Relaxed structures: Ti5Se4

The amount of Li in Ti5Se4 was varied, by putting it in place of one Ti atom (12-fold site) in cells of 45, 27 and 18 atoms. In each cell the atoms and the lattice relaxed.

Li substituting for Ti (12-fold site) in Ti5Se4 (I4/m), 4% Li, relaxed in r2SCAN (our DFT code):
{"group": "I4/m", "cell": {"a": 9.648, "c": 17.595}, "sites": [["Li", "2a", 0, 0, 0], ["Se", "8h", 0.0596, 0.2666, 0], ["Se", "16i", 0.0584, 0.2714, 0.2012], ["Se", "16i", 0.0602, 0.2722, 0.4001], ["Ti", "4e", 0, 0, 0.2033], ["Ti", "4e", 0, 0, 0.4009], ["Ti", "8h", 0.1273, 0.805, 0.5], ["Ti", "16i", 0.1257, 0.8077, 0.1023], ["Ti", "16i", 0.1272, 0.8057, 0.3008]]}

Li substituting for Ti (12-fold site) in Ti5Se4 (I4/m), 4% Li, relaxed in PBEsol (our DFT code):
{"group": "I4/m", "cell": {"a": 9.564, "c": 17.228}, "sites": [["Li", "2a", 0, 0, 0], ["Se", "8h", 0.0574, 0.2709, 0], ["Se", "16i", 0.0565, 0.2734, 0.2009], ["Se", "16i", 0.0581, 0.2742, 0.4001], ["Ti", "4e", 0, 0, 0.2031], ["Ti", "4e", 0, 0, 0.4006], ["Ti", "8h", 0.1288, 0.8047, 0.5], ["Ti", "16i", 0.1272, 0.8071, 0.1016], ["Ti", "16i", 0.1285, 0.8054, 0.3006]]}

Li substituting for Ti (12-fold site) in Ti5Se4 (I4/m), 4% Li, relaxed in GAM (VASP):
{"group": "I4/m", "cell": {"a": 9.733, "c": 17.234}, "sites": [["Li", "2a", 0, 0, 0], ["Se", "8h", 0.0531, 0.2736, 0], ["Se", "16i", 0.0515, 0.2769, 0.2014], ["Se", "16i", 0.0529, 0.2776, 0.4001], ["Ti", "4e", 0, 0, 0.2042], ["Ti", "4e", 0, 0, 0.4008], ["Ti", "8h", 0.132, 0.8072, 0.5], ["Ti", "16i", 0.1298, 0.8101, 0.1027], ["Ti", "16i", 0.1317, 0.8081, 0.3007]]}

Li substituting for Ti (12-fold site) in Ti5Se4 (I4/m), 4% Li, relaxed in r2SCAN+D3(BJ)-ATM (our DFT code):
{"group": "I4/m", "cell": {"a": 9.594, "c": 17.489}, "sites": [["Li", "2a", 0, 0, 0], ["Se", "8h", 0.0584, 0.2681, 0], ["Se", "16i", 0.0574, 0.2727, 0.2011], ["Se", "16i", 0.0591, 0.2736, 0.4001], ["Ti", "4e", 0, 0, 0.2033], ["Ti", "4e", 0, 0, 0.401], ["Ti", "8h", 0.1282, 0.8048, 0.5], ["Ti", "16i", 0.1264, 0.8076, 0.1021], ["Ti", "16i", 0.128, 0.8057, 0.3008]]}

Li substituting for Ti (12-fold site) in Ti5Se4 (I4/m), 4% Li, relaxed in HSE06 (our DFT code):
{"group": "I4/m", "cell": {"a": 9.572, "c": 17.449}, "sites": [["Li", "2a", 0, 0, 0], ["Se", "8h", 0.057, 0.2692, 0], ["Se", "16i", 0.0562, 0.2724, 0.201], ["Se", "16i", 0.0575, 0.2735, 0.3998], ["Ti", "4e", 0, 0, 0.2023], ["Ti", "4e", 0, 0, 0.401], ["Ti", "8h", 0.1309, 0.805, 0.5], ["Ti", "16i", 0.129, 0.807, 0.1015], ["Ti", "16i", 0.1303, 0.8054, 0.3006]]}

Li substituting for Ti (12-fold site) in Ti5Se4 (I4/m), 6.67% Li, relaxed in r2SCAN (our DFT code):
{"group": "I4/m", "cell": {"a": 9.622, "c": 10.61}, "sites": [["Li", "2a", 0, 0, 0], ["Se", "8h", 0.0597, 0.7341, 0], ["Se", "16i", 0.0601, 0.7274, 0.3346], ["Ti", "4e", 0, 0, 0.3395], ["Ti", "8h", 0.1274, 0.1957, 0.5], ["Ti", "16i", 0.1253, 0.1926, 0.1711]]}

Li substituting for Ti (12-fold site) in Ti5Se4 (I4/m), 6.67% Li, relaxed in PBEsol (our DFT code):
{"group": "I4/m", "cell": {"a": 9.542, "c": 10.383}, "sites": [["Li", "2a", 0, 0, 0], ["Se", "8h", 0.0576, 0.73, 0], ["Se", "16i", 0.058, 0.7258, 0.3342], ["Ti", "4e", 0, 0, 0.3384], ["Ti", "8h", 0.1288, 0.1955, 0.5], ["Ti", "16i", 0.1268, 0.1931, 0.1697]]}

Li substituting for Ti (12-fold site) in Ti5Se4 (I4/m), 6.67% Li, relaxed in GAM (VASP):
{"group": "I4/m", "cell": {"a": 9.703, "c": 10.422}, "sites": [["Li", "2a", 0, 0, 0], ["Se", "8h", 0.0534, 0.7278, 0], ["Se", "16i", 0.053, 0.7221, 0.3348], ["Ti", "4e", 0, 0, 0.3399], ["Ti", "8h", 0.1321, 0.1931, 0.5], ["Ti", "16i", 0.1294, 0.1901, 0.1716]]}

Li substituting for Ti (12-fold site) in Ti5Se4 (I4/m), 6.67% Li, relaxed in r2SCAN+D3(BJ)-ATM (our DFT code):
{"group": "I4/m", "cell": {"a": 9.568, "c": 10.548}, "sites": [["Li", "2a", 0, 0, 0], ["Se", "8h", 0.0585, 0.7327, 0], ["Se", "16i", 0.0591, 0.726, 0.3346], ["Ti", "4e", 0, 0, 0.3395], ["Ti", "8h", 0.1283, 0.1958, 0.5], ["Ti", "16i", 0.126, 0.1925, 0.1707]]}

Li substituting for Ti (12-fold site) in Ti5Se4 (I4/m), 6.67% Li, relaxed in HSE06 (our DFT code):
{"group": "I4/m", "cell": {"a": 9.543, "c": 10.526}, "sites": [["Li", "2a", 0, 0, 0], ["Se", "8h", 0.0571, 0.7314, 0], ["Se", "16i", 0.0579, 0.7264, 0.3344], ["Ti", "4e", 0, 0, 0.339], ["Ti", "8h", 0.1306, 0.1958, 0.5], ["Ti", "16i", 0.1282, 0.193, 0.1698]]}

Li substituting for Ti (12-fold site) in Ti5Se4 (I4/m), 10% Li, relaxed in r2SCAN (our DFT code):
18
Lattice="0.0059 0.0005 7.0885 -4.8071 4.7981 -1.7759 -4.811 -4.8023 -1.7765" pbc="T T T"
Se -5.397 -2.229 -1.769
Ti -7.753 -1.216 -1.75
Ti -3.591 -2.945 0.028
Se -2.575 -0.589 0.008
Li 0 0 0
Se -6.999 0.567 -0.001
Ti -6.006 2.93 0.029
Ti -7.751 -1.209 1.735
Se -5.379 -2.187 1.758
Ti -1.862 1.205 1.801
Se -4.233 2.184 1.778
Ti -3.607 -2.934 3.507
Se -2.614 -0.571 3.537
Ti 0.003 0 3.544
Se -7.037 0.586 3.528
Ti -6.021 2.941 3.508
Ti -1.859 1.213 5.286
Se -4.216 2.225 5.305

Li substituting for Ti (12-fold site) in Ti5Se4 (I4/m), 10% Li, relaxed in PBEsol (our DFT code):
18
Lattice="0.0045 -0.0013 6.9305 -4.7664 4.7613 -1.7366 -4.7718 -4.7661 -1.7348" pbc="T T T"
Se -5.332 -2.179 -1.728
Ti -7.685 -1.22 -1.718
Ti -3.548 -2.918 0.021
Se -2.59 -0.564 0.008
Li 0 0 0
Se -6.926 0.544 0.002
Ti -5.972 2.903 0.019
Se -5.319 -2.16 1.722
Ti -7.683 -1.215 1.706
Se -4.215 2.154 1.737
Ti -1.851 1.209 1.753
Ti -3.562 -2.909 3.44
Ti -5.986 2.912 3.438
Se -2.608 -0.55 3.457
Ti 0.002 -0.001 3.465
Se -6.944 0.558 3.451
Ti -1.849 1.214 5.177
Se -4.202 2.173 5.187

Li substituting for Ti (12-fold site) in Ti5Se4 (I4/m), 10% Li, relaxed in GAM (VASP):
18
Lattice="0.003 -0.0026 6.973 -4.8449 4.8428 -1.7471 -4.8479 -4.8445 -1.7435" pbc="T T T"
Se -5.379 -2.193 -1.738
Ti -7.832 -1.265 -1.706
Ti -3.578 -2.991 0.045
Se -2.654 -0.536 0.007
Li 0 0 0
Se -6.997 0.508 0.005
Ti -6.098 2.982 0.039
Se -5.36 -2.157 1.736
Ti -7.834 -1.26 1.7
Se -4.33 2.153 1.746
Ti -1.856 1.256 1.782
Ti -3.592 -2.986 3.443
Ti -6.112 2.987 3.438
Se -2.692 -0.513 3.477
Ti 0.002 -0.001 3.487
Se -7.035 0.531 3.475
Ti -1.858 1.26 5.188
Se -4.31 2.189 5.22

Li substituting for Ti (12-fold site) in Ti5Se4 (I4/m), 10% Li, relaxed in r2SCAN+D3(BJ)-ATM (our DFT code):
18
Lattice="0.0059 0 7.0455 -4.7805 4.7727 -1.7655 -4.7846 -4.7768 -1.7655" pbc="T T T"
Se -5.356 -2.204 -1.758
Ti -7.71 -1.217 -1.743
Ti -3.565 -2.928 0.025
Se -2.575 -0.575 0.007
Li 0 0 0
Se -6.948 0.555 -0.002
Ti -5.979 2.915 0.025
Se -5.341 -2.164 1.748
Ti -7.708 -1.208 1.727
Ti -1.851 1.204 1.788
Se -4.218 2.16 1.766
Ti -3.58 -2.919 3.49
Se -2.611 -0.559 3.516
Ti 0.003 0 3.523
Se -6.985 0.571 3.507
Ti -5.995 2.924 3.489
Ti -1.85 1.213 5.257
Se -4.203 2.2 5.272

Li substituting for Ti (12-fold site) in Ti5Se4 (I4/m), 10% Li, relaxed in HSE06 (our DFT code):
18
Lattice="0.0066 -0.002 7.0283 -4.7751 4.7635 -1.7631 -4.7719 -4.7593 -1.7603" pbc="T T T"
Ti -7.687 -1.248 -1.751
Se -5.328 -2.182 -1.748
Ti -3.526 -2.913 0.02
Se -2.577 -0.559 0.008
Li 0 0 0
Se -6.941 0.547 0
Ti -5.986 2.909 0.019
Se -5.317 -2.159 1.742
Ti -7.684 -1.218 1.728
Ti -1.857 1.22 1.777
Se -4.223 2.161 1.763
Ti -3.554 -2.907 3.485
Se -2.6 -0.545 3.505
Ti 0.003 -0.001 3.514
Se -6.964 0.561 3.497
Ti -6.015 2.915 3.485
Ti -1.853 1.25 5.256
Se -4.212 2.184 5.252
